Relaxed structures: MnPd2Pb

Biaxial strain was applied to MnPd2Pb in the (001) plane. Positive strain is tensile. The atoms and the rest of the lattice relaxed, so that the only stress is the imposed one.

MnPd2Pb (Fm-3m), spin-polarized, relaxed in AM05 (VASP):
{"group": "Fm-3m", "cell": {"a": 6.416}, "sites": [["Mn", "4a", 0, 0, 0], ["Pb", "4b", 0, 0, 0.5], ["Pd", "8c", 0.25, 0.25, 0.25]]}

MnPd2Pb (Fm-3m), spin-polarized, relaxed in TM (VASP):
{"group": "Fm-3m", "cell": {"a": 6.45}, "sites": [["Mn", "4a", 0, 0, 0], ["Pb", "4b", 0, 0, 0.5], ["Pd", "8c", 0.25, 0.25, 0.25]]}

MnPd2Pb (Fm-3m), spin-polarized, relaxed in LAK (VASP):
{"group": "Fm-3m", "cell": {"a": 6.7}, "sites": [["Mn", "4a", 0, 0, 0], ["Pb", "4b", 0, 0, 0.5], ["Pd", "8c", 0.25, 0.25, 0.25]]}

MnPd2Pb (Fm-3m), -1.2% biaxial strain in the (001) plane, spin-polarized, relaxed in r2SCAN (our DFT code):
{"group": "I4/mmm", "cell": {"a": 4.55, "c": 6.666}, "sites": [["Mn", "2a", 0, 0, 0], ["Pb", "2b", 0, 0, 0.5], ["Pd", "4d", 0, 0.5, 0.25]]}

MnPd2Pb (Fm-3m), -1.2% biaxial strain in the (001) plane, spin-polarized, relaxed in PBEsol (our DFT code):
{"group": "I4/mmm", "cell": {"a": 4.493, "c": 6.585}, "sites": [["Mn", "2a", 0, 0, 0], ["Pb", "2b", 0, 0, 0.5], ["Pd", "4d", 0, 0.5, 0.25]]}

MnPd2Pb (Fm-3m), -1.2% biaxial strain in the (001) plane, spin-polarized, relaxed in TM (VASP):
{"group": "I4/mmm", "cell": {"a": 4.506, "c": 6.606}, "sites": [["Mn", "2a", 0, 0, 0], ["Pb", "2b", 0, 0, 0.5], ["Pd", "4d", 0, 0.5, 0.25]]}

MnPd2Pb (Fm-3m), -1.2% biaxial strain in the (001) plane, spin-polarized, relaxed in LAK (VASP):
{"group": "I4/mmm", "cell": {"a": 4.681, "c": 6.856}, "sites": [["Mn", "2a", 0, 0, 0], ["Pb", "2b", 0, 0, 0.5], ["Pd", "4d", 0, 0.5, 0.25]]}

MnPd2Pb (Fm-3m), -1.2% biaxial strain in the (001) plane, spin-polarized, relaxed in HSE06 (our DFT code):
{"group": "I4/mmm", "cell": {"a": 4.569, "c": 6.657}, "sites": [["Mn", "2a", 0, 0, 0], ["Pb", "2b", 0, 0, 0.5], ["Pd", "4d", 0, 0.5, 0.25]]}

MnPd2Pb (Fm-3m), +1.2% biaxial strain in the (001) plane, spin-polarized, relaxed in r2SCAN (our DFT code):
{"group": "I4/mmm", "cell": {"a": 4.66, "c": 6.373}, "sites": [["Mn", "2a", 0, 0, 0], ["Pb", "2b", 0, 0, 0.5], ["Pd", "4d", 0, 0.5, 0.25]]}

MnPd2Pb (Fm-3m), +1.2% biaxial strain in the (001) plane, spin-polarized, relaxed in PBEsol (our DFT code):
{"group": "I4/mmm", "cell": {"a": 4.602, "c": 6.292}, "sites": [["Mn", "2a", 0, 0, 0], ["Pb", "2b", 0, 0, 0.5], ["Pd", "4d", 0, 0.5, 0.25]]}

MnPd2Pb (Fm-3m), +1.2% biaxial strain in the (001) plane, spin-polarized, relaxed in TM (VASP):
{"group": "I4/mmm", "cell": {"a": 4.616, "c": 6.32}, "sites": [["Mn", "2a", 0, 0, 0], ["Pb", "2b", 0, 0, 0.5], ["Pd", "4d", 0, 0.5, 0.25]]}

MnPd2Pb (Fm-3m), +1.2% biaxial strain in the (001) plane, spin-polarized, relaxed in LAK (VASP):
{"group": "I4/mmm", "cell": {"a": 4.795, "c": 6.559}, "sites": [["Mn", "2a", 0, 0, 0], ["Pb", "2b", 0, 0, 0.5], ["Pd", "4d", 0, 0.5, 0.25]]}

MnPd2Pb (Fm-3m), +1.2% biaxial strain in the (001) plane, spin-polarized, relaxed in HSE06 (our DFT code):
{"group": "I4/mmm", "cell": {"a": 4.68, "c": 6.425}, "sites": [["Mn", "2a", 0, 0, 0], ["Pb", "2b", 0, 0, 0.5], ["Pd", "4d", 0, 0.5, 0.25]]}

MnPd2Pb (Fm-3m), +2.4% biaxial strain in the (001) plane, spin-polarized, relaxed in r2SCAN (our DFT code):
{"group": "I4/mmm", "cell": {"a": 4.716, "c": 6.257}, "sites": [["Mn", "2a", 0, 0, 0], ["Pb", "2b", 0, 0, 0.5], ["Pd", "4d", 0, 0.5, 0.25]]}

MnPd2Pb (Fm-3m), +2.4% biaxial strain in the (001) plane, spin-polarized, relaxed in PBEsol (our DFT code):
{"group": "I4/mmm", "cell": {"a": 4.656, "c": 6.161}, "sites": [["Mn", "2a", 0, 0, 0], ["Pb", "2b", 0, 0, 0.5], ["Pd", "4d", 0, 0.5, 0.25]]}

MnPd2Pb (Fm-3m), +2.4% biaxial strain in the (001) plane, spin-polarized, relaxed in AM05 (VASP):
{"group": "I4/mmm", "cell": {"a": 4.645, "c": 6.154}, "sites": [["Mn", "2a", 0, 0, 0], ["Pb", "2b", 0, 0, 0.5], ["Pd", "4d", 0, 0.5, 0.25]]}

MnPd2Pb (Fm-3m), +2.4% biaxial strain in the (001) plane, spin-polarized, relaxed in TM (VASP):
{"group": "I4/mmm", "cell": {"a": 4.671, "c": 6.187}, "sites": [["Mn", "2a", 0, 0, 0], ["Pb", "2b", 0, 0, 0.5], ["Pd", "4d", 0, 0.5, 0.25]]}

MnPd2Pb (Fm-3m), +2.4% biaxial strain in the (001) plane, spin-polarized, relaxed in LAK (VASP):
{"group": "I4/mmm", "cell": {"a": 4.851, "c": 6.444}, "sites": [["Mn", "2a", 0, 0, 0], ["Pb", "2b", 0, 0, 0.5], ["Pd", "4d", 0, 0.5, 0.25]]}

MnPd2Pb (Fm-3m), +2.4% biaxial strain in the (001) plane, spin-polarized, relaxed in HSE06 (our DFT code):
{"group": "I4/mmm", "cell": {"a": 4.736, "c": 6.316}, "sites": [["Mn", "2a", 0, 0, 0], ["Pb", "2b", 0, 0, 0.5], ["Pd", "4d", 0, 0.5, 0.25]]}

MnPd2Pb (Fm-3m), +2.4% biaxial strain in the (001) plane, other dimensions held, spin-polarized, relaxed in r2SCAN (our DFT code):
{"group": "I4/mmm", "cell": {"a": 4.716, "c": 6.513}, "sites": [["Mn", "2a", 0, 0, 0], ["Pb", "2b", 0, 0, 0.5], ["Pd", "4d", 0, 0.5, 0.25]]}

MnPd2Pb (Fm-3m), +2.4% biaxial strain in the (001) plane, other dimensions held, spin-polarized, relaxed in PBEsol (our DFT code):
{"group": "I4/mmm", "cell": {"a": 4.656, "c": 6.431}, "sites": [["Mn", "2a", 0, 0, 0], ["Pb", "2b", 0, 0, 0.5], ["Pd", "4d", 0, 0.5, 0.25]]}

MnPd2Pb (Fm-3m), +2.4% biaxial strain in the (001) plane, other dimensions held, spin-polarized, relaxed in TM (VASP):
{"group": "I4/mmm", "cell": {"a": 4.671, "c": 6.45}, "sites": [["Mn", "2a", 0, 0, 0], ["Pb", "2b", 0, 0, 0.5], ["Pd", "4d", 0, 0.5, 0.25]]}

MnPd2Pb (Fm-3m), +2.4% biaxial strain in the (001) plane, other dimensions held, spin-polarized, relaxed in LAK (VASP):
{"group": "I4/mmm", "cell": {"a": 4.851, "c": 6.7}, "sites": [["Mn", "2a", 0, 0, 0], ["Pb", "2b", 0, 0, 0.5], ["Pd", "4d", 0, 0.5, 0.25]]}

MnPd2Pb (Fm-3m), +2.4% biaxial strain in the (001) plane, other dimensions held, spin-polarized, relaxed in HSE06 (our DFT code):
{"group": "I4/mmm", "cell": {"a": 4.736, "c": 6.54}, "sites": [["Mn", "2a", 0, 0, 0], ["Pb", "2b", 0, 0, 0.5], ["Pd", "4d", 0, 0.5, 0.25]]}
